Relaxed structures: Hf3Nb3C2N4

The C and N atoms of Hf3Nb3C2N4 were arranged in different patterns on the sites that they share. All patterns used one cell of 12 atoms with 6 of these sites, and the atoms and the lattice relaxed.

Hf3Nb3C2N4 (C2/m), C2/m order with 50% unlike pairs, unstable to distortion according to a learned potential, relaxed in r2SCAN (VASP):
{"group": "C2/m", "cell": {"a": 16.514, "b": 3.176, "c": 5.509, "beta": 109.46}, "sites": [["C", "4i", 0.084, 0, 0.25], ["Hf", "2c", 0, 0, 0.5], ["Hf", "4i", 0.1664, 0.5, 0.4972], ["N", "4i", 0.083, 0.5, 0.7447], ["N", "4i", 0.25, 0, 0.746], ["Nb", "2b", 0, 0.5, 0], ["Nb", "4i", 0.165, 0, 0.0026]]}

Hf3Nb3C2N4 (C2/m), C2/m order with 50% unlike pairs, unstable to distortion according to a learned potential, relaxed in PBEsol (VASP):
{"group": "C2/m", "cell": {"a": 16.401, "b": 3.157, "c": 5.469, "beta": 109.46}, "sites": [["C", "4i", 0.0838, 0, 0.9196], ["Hf", "2c", 0, 0, 0.5], ["Hf", "4i", 0.1666, 0.5, 0.8345], ["N", "4i", 0.0832, 0.5, 0.4183], ["N", "4i", 0.2495, 0.5, 0.248], ["Nb", "2b", 0, 0.5, 0], ["Nb", "4i", 0.1656, 0, 0.3291]]}

Hf3Nb3C2N4 (C2/m), C2/m order with 50% unlike pairs, unstable to distortion according to a learned potential, relaxed in optB88-vdW (SIESTA):
{"group": "C2/m", "cell": {"a": 16.603, "b": 3.195, "c": 5.541, "beta": 109.46}, "sites": [["C", "4i", 0.0837, 0, 0.2491], ["Hf", "2c", 0, 0, 0.5], ["Hf", "4i", 0.1662, 0.5, 0.4971], ["N", "4i", 0.0831, 0.5, 0.7466], ["N", "4i", 0.2498, 0.5, 0.2521], ["Nb", "2b", 0, 0.5, 0], ["Nb", "4i", 0.165, 0, 0.003]]}

Hf3Nb3C2N4 (Cm), relaxed in PBEsol (VASP):
{"group": "Cm", "cell": {"a": 16.399, "b": 3.16, "c": 5.474, "beta": 109.48}, "sites": [["C", "2a", 0.0835, 0.5, 0.7553], ["C", "2a", 0.4165, 0.5, 0.7562], ["Hf", "2a", 0.1664, 0.5, 0.5072], ["Hf", "2a", 0.3338, 0, 0.5065], ["Hf", "2a", 0.4999, 0.5, 0.5066], ["N", "2a", 0.085, 0, 0.2552], ["N", "2a", 0.249, 0, 0.7478], ["N", "2a", 0.2496, 0.5, 0.2554], ["N", "2a", 0.4148, 0, 0.2504], ["Nb", "2a", 0.1653, 0, 0.9961], ["Nb", "2a", 0.3324, 0.5, 0.9958], ["Nb", "2a", 0.4991, 0, 0.9958]]}

Hf3Nb3C2N4 (Cm), relaxed in optB88-vdW (SIESTA):
{"group": "Cm", "cell": {"a": 16.59, "b": 3.197, "c": 5.548, "beta": 109.43}, "sites": [["C", "2a", 0.0835, 0.5, 0.7546], ["C", "2a", 0.4163, 0.5, 0.755], ["Hf", "2a", 0.0002, 0, 0.5093], ["Hf", "2a", 0.1662, 0.5, 0.5078], ["Hf", "2a", 0.3342, 0, 0.5074], ["N", "2a", 0.0852, 0, 0.2563], ["N", "2a", 0.2488, 0, 0.7463], ["N", "2a", 0.2497, 0.5, 0.2566], ["N", "2a", 0.4148, 0, 0.2512], ["Nb", "2a", 0.165, 0, 0.9946], ["Nb", "2a", 0.3327, 0.5, 0.9949], ["Nb", "2a", 0.4988, 0, 0.9941]]}

Hf3Nb3C2N4 (C2/m), C2/m order with 33% unlike pairs, unstable to distortion according to a learned potential, relaxed in r2SCAN (VASP):
{"group": "C2/m", "cell": {"a": 16.5, "b": 3.179, "c": 5.512, "beta": 109.41}, "sites": [["C", "4i", 0.2497, 0, 0.2459], ["Hf", "2d", 0, 0.5, 0.5], ["Hf", "4i", 0.1678, 0, 0.5016], ["N", "4i", 0.0807, 0, 0.7403], ["N", "4i", 0.0822, 0.5, 0.2561], ["Nb", "2a", 0, 0, 0], ["Nb", "4i", 0.1679, 0.5, 0.0017]]}

Hf3Nb3C2N4 (C2/m), C2/m order with 33% unlike pairs, unstable to distortion according to a learned potential, relaxed in PBEsol (VASP):
{"group": "C2/m", "cell": {"a": 16.396, "b": 3.161, "c": 5.471, "beta": 109.48}, "sites": [["C", "4i", 0.2494, 0, 0.2441], ["Hf", "2d", 0, 0.5, 0.5], ["Hf", "4i", 0.1674, 0, 0.501], ["N", "4i", 0.0813, 0, 0.7441], ["N", "4i", 0.0821, 0.5, 0.2526], ["Nb", "2a", 0, 0, 0], ["Nb", "4i", 0.1672, 0.5, 0.0007]]}

Hf3Nb3C2N4 (C2/m), C2/m order with 33% unlike pairs, unstable to distortion according to a learned potential, relaxed in optB88-vdW (SIESTA):
{"group": "C2/m", "cell": {"a": 16.601, "b": 3.199, "c": 5.541, "beta": 109.43}, "sites": [["C", "4i", 0.2495, 0.5, 0.7454], ["Hf", "2a", 0, 0, 0], ["Hf", "4i", 0.1679, 0.5, 0.0018], ["N", "4i", 0.081, 0.5, 0.2425], ["N", "4i", 0.0822, 0, 0.7541], ["Nb", "2d", 0, 0.5, 0.5], ["Nb", "4i", 0.168, 0, 0.5015]]}
